Relaxed structures: ScSbSeTe2

One point defect at a time was put into ScSbSeTe2: Se vacancy; Te interstitial. The perfect cell has 35 atoms. Its lattice was held, and the atoms relaxed.

ScSbSeTe2 (R3m), relaxed in PBE+D3(BJ) (VASP):
{"group": "R3m", "cell": {"a": 4.078, "c": 29.309}, "sites": [["Sb", "3a", 0, 0, 0.3994], ["Sc", "3a", 0, 0, 0.5961], ["Se", "3a", 0, 0, 0.2199], ["Te", "3a", 0, 0, 0.7922], ["Te", "3a", 0, 0, 0.9924]]}

A neutral Se vacancy in ScSbSeTe2 (R3m), 35-atom cell, relaxed in PBE+D3(BJ) (VASP):
{"group": "R3", "cell": {"a": 10.788, "c": 29.309}, "sites": [["Sb", "3a", 0, 0, 0.601], ["Sb", "9b", 0.0463, 0.24, 0.2662], ["Sb", "9b", 0.1466, 0.7186, 0.5999], ["Sc", "3a", 0, 0, 0.4044], ["Sc", "9b", 0.0452, 0.2373, 0.0708], ["Sc", "9b", 0.1322, 0.7168, 0.4022], ["Se", "9b", 0.0478, 0.2385, 0.4478], ["Se", "9b", 0.1424, 0.713, 0.7812], ["Te", "3a", 0, 0, 0.0081], ["Te", "3a", 0, 0, 0.2084], ["Te", "9b", 0.0464, 0.233, 0.6771], ["Te", "9b", 0.0497, 0.2329, 0.8725], ["Te", "9b", 0.1434, 0.7125, 0.2077], ["Te", "9b", 0.1447, 0.7152, 0.0072]]}

A neutral Te interstitial in ScSbSeTe2 (R3m), 35-atom cell, relaxed in PBE+D3(BJ) (VASP):
36
Lattice="10.194 3.5313 0 8.1552 -7.0626 0 -4.0776 -4.7084 -9.7696" pbc="T T T"
Sb 4.108 -9.382 -7.945
Sb 10.182 -5.869 -7.943
Sb 8.454 -9.452 -7.848
Sb 4.184 -2.443 -7.815
Sb 8.237 -2.34 -7.8
Sb 2.091 -5.92 -7.671
Sb 6.103 -5.946 -7.655
Te 12.226 -7.003 -6.278
Te -1.858 -3.378 -6.286
Te 8.283 -7.092 -6.08
Te 4.091 -7.174 -5.965
Te 2.183 -3.569 -5.957
Te 10.199 -3.585 -6.039
Te 6.202 -3.542 -6.005
Te 7.302 -1.16 -3.651
Se 4.802 -0.921 -3.473
Se 4.143 -4.737 -3.287
Se 12.252 -4.653 -3.293
Se 16.329 -4.64 -3.303
Se 8.327 -4.802 -3.246
Se 1.832 -1.253 -3.225
Se 10.356 -1.246 -3.242
Sc 6.136 1.079 -2.133
Sc 10.318 -5.989 -1.995
Sc 6.221 -5.865 -2.032
Sc 12.38 -2.404 -1.993
Sc 10.065 1.104 -1.991
Sc 3.8 -2.564 -1.834
Sc 8.561 -2.651 -1.737
Te 14.444 -3.558 -0.252
Te 6.151 -3.456 -0.27
Te 8.205 -7.085 -0.154
Te 10.518 -3.654 -0.067
Te 4.164 -0.064 -0.126
Te 8.129 -0.095 -0.146
Te 12.041 -0.058 -0.101
